Trigonal NiSnN2 from first principles

NiSnN2 was derived from MgSnN2 (P3m1; itself made from GaN by substitution) by replacing Mg by Ni.

How was it computed?
GPAW relaxed the cell in PBE, with GPAW's PBE PAW data sets, plane waves to 850 eV, Gaussian smearing of 0.1 eV. A copy was also relaxed with the machine-learned potential PET-OMat-S, r2SCAN (VASP) and BLYP (VASP).

Computing times, on virtual CPUs of a shared server
Method | k-points | One run
PBE (GPAW) | 12×12×7 | 2.1 min on 4 CPUs
BLYP (VASP) | 12×12×7 | not given
r2SCAN (VASP) | 12×12×7 | not given
PET-OMat-S | n/a | under 1 s on 1 CPU
One run is the wall time to compute the 4-atom cell from scratch, at fixed geometry with those k-points, plus any analysis of its bands, orbitals and charges, which differs between methods.

The density of states is a broadened average over interpolated bands, and can be 20% or more from the value at the Fermi level itself. The properties listed below are for a state with no moment on Ni. The Fermi velocity is from interpolated bands, which at times puts it 10 to 20% too low.

Where are the atoms?
The crystal is trigonal (P3m1). Its primitive cell in POSCAR format:
NiSnN2
1.0
3.2555 0 0
-1.6277 2.8193 0
0 0 5.699
N Ni Sn
2 1 1
Direct
0 0 0.847
0.6667 0.3333 0.3939
0 0 0.4923
0.6667 0.3333 0.0168

What does the calculation predict?
Property | PBE | PET-OMat-S | r2SCAN | BLYP
Formation energy (eV/atom) | 0.491 | 0.396 | 0.368 | 0.528
Volume per atom (Å³) | 13.08 | 13.06 | 12.83 | 13.86
Bulk modulus (GPa) | n/a | 147 | n/a | n/a
Density of states at E_F (states/eV per atom) | 0.61 | n/a | 0.55 | 0.65
Mean Fermi velocity (10⁵ m/s) | 3.0 | n/a | 3.3 | 2.8

It has no band gap in PBE, and the states at the Fermi level are mainly Ni d.

What is known of its stability?
At 0 K, PET-OMat-S finds no imaginary vibration in a supercell of 16 atoms. In PBE it is unstable against its elements.